Relaxed structures: Ge2Sb2Te5

In Ge2Sb2Te5, every Sb atom was replaced by Sc, Ga or Au. Each began in the structure of Ge2Sb2Te5, and the atoms and the lattice relaxed within its symmetry.

Ge2Au2Te5 (P-3m1), relaxed in rVV10:
{"group": "P-3m1", "cell": {"a": 4.266, "c": 15.513}, "sites": [["Au", "2c", 0, 0, 0.3331], ["Ge", "2d", "1/3", "2/3", 0.8864], ["Te", "1a", 0, 0, 0], ["Te", "2d", "1/3", "2/3", 0.2251], ["Te", "2d", "1/3", "2/3", 0.5685]]}

Ge2Au2Te5 (P-3m1), held on the lattice of Ge2Sb2Te5, relaxed in rVV10:
{"group": "P-3m1", "cell": {"a": 4.349, "c": 17.366}, "sites": [["Au", "2c", 0, 0, 0.3118], ["Ge", "2d", "1/3", "2/3", 0.8953], ["Te", "1a", 0, 0, 0], ["Te", "2d", "1/3", "2/3", 0.2051], ["Te", "2d", "1/3", "2/3", 0.6117]]}
